Relaxed structures: Zr3S

In Zr3S, every Zr atom was replaced by Ti, Sn or Hf. Each began in the structure of Zr3S, and the atoms and the lattice relaxed within its symmetry.

Zr3S (P6322), relaxed in PBEsol (our DFT code):
{"group": "P6_322", "cell": {"a": 5.841, "c": 5.706}, "sites": [["S", "2c", "1/3", "2/3", 0.25], ["Zr", "6g", 0, 0.3189, 0]]}

Zr3S (P6322), relaxed in mBEEF (VASP):
{"group": "P6_322", "cell": {"a": 5.872, "c": 5.755}, "sites": [["S", "2c", "1/3", "2/3", 0.25], ["Zr", "6g", 0, 0.3196, 0]]}

Zr3S (P6322), relaxed in LDA (SIESTA):
{"group": "P6_322", "cell": {"a": 5.798, "c": 5.679}, "sites": [["S", "2c", "1/3", "2/3", 0.25], ["Zr", "6g", 0, 0.3166, 0]]}

Ti3S (P6322), unstable to distortion according to a learned potential, relaxed in r2SCAN (our DFT code):
{"group": "P6_322", "cell": {"a": 5.451, "c": 5.292}, "sites": [["S", "2c", "1/3", "2/3", 0.25], ["Ti", "6g", 0, 0.3102, 0]]}

Ti3S (P6322), unstable to distortion according to a learned potential, relaxed in mBEEF (VASP):
{"group": "P6_322", "cell": {"a": 5.431, "c": 5.249}, "sites": [["S", "2c", "1/3", "2/3", 0.25], ["Ti", "6g", 0, 0.3058, 0]]}

Sn3S (P6322), unstable to distortion according to a learned potential, relaxed in PBEsol (our DFT code):
{"group": "P6_322", "cell": {"a": 7.087, "c": 4.883}, "sites": [["S", "2c", "1/3", "2/3", 0.25], ["Sn", "6g", 0, 0.281, 0]]}

Sn3S (P6322), unstable to distortion according to a learned potential, relaxed in mBEEF (VASP):
{"group": "P6_322", "cell": {"a": 7.177, "c": 4.891}, "sites": [["S", "2c", "1/3", "2/3", 0.25], ["Sn", "6g", 0, 0.2735, 0]]}

Hf3S (P6322), relaxed in r2SCAN (our DFT code):
{"group": "P6_322", "cell": {"a": 5.844, "c": 5.593}, "sites": [["Hf", "6g", 0, 0.3167, 0], ["S", "2c", "1/3", "2/3", 0.25]]}

Hf3S (P6322), relaxed in mBEEF (VASP):
{"group": "P6_322", "cell": {"a": 5.749, "c": 5.605}, "sites": [["Hf", "6g", 0, 0.3159, 0], ["S", "2c", "1/3", "2/3", 0.25]]}

Hf3S (P6322), relaxed in LDA (SIESTA):
{"group": "P6_322", "cell": {"a": 5.708, "c": 5.538}, "sites": [["Hf", "6g", 0, 0.3133, 0], ["S", "2c", "1/3", "2/3", 0.25]]}

Ti3S (P6322), held on the lattice of Zr3S, relaxed in PBEsol (our DFT code):
{"group": "P6_322", "cell": {"a": 5.849, "c": 5.687}, "sites": [["S", "2c", "1/3", "2/3", 0.25], ["Ti", "6g", 0, 0.3335, 0]]}

Ti3S (P6322), held on the lattice of Zr3S, relaxed in r2SCAN (our DFT code):
{"group": "P6_322", "cell": {"a": 5.928, "c": 5.73}, "sites": [["S", "2c", "1/3", "2/3", 0.25], ["Ti", "6g", 0, 0.3343, 0]]}

Ti3S (P6322), held on the lattice of Zr3S, relaxed in mBEEF (VASP):
{"group": "P6_322", "cell": {"a": 5.881, "c": 5.736}, "sites": [["S", "2c", "1/3", "2/3", 0.25], ["Ti", "6g", 0, 0.3155, 0]]}
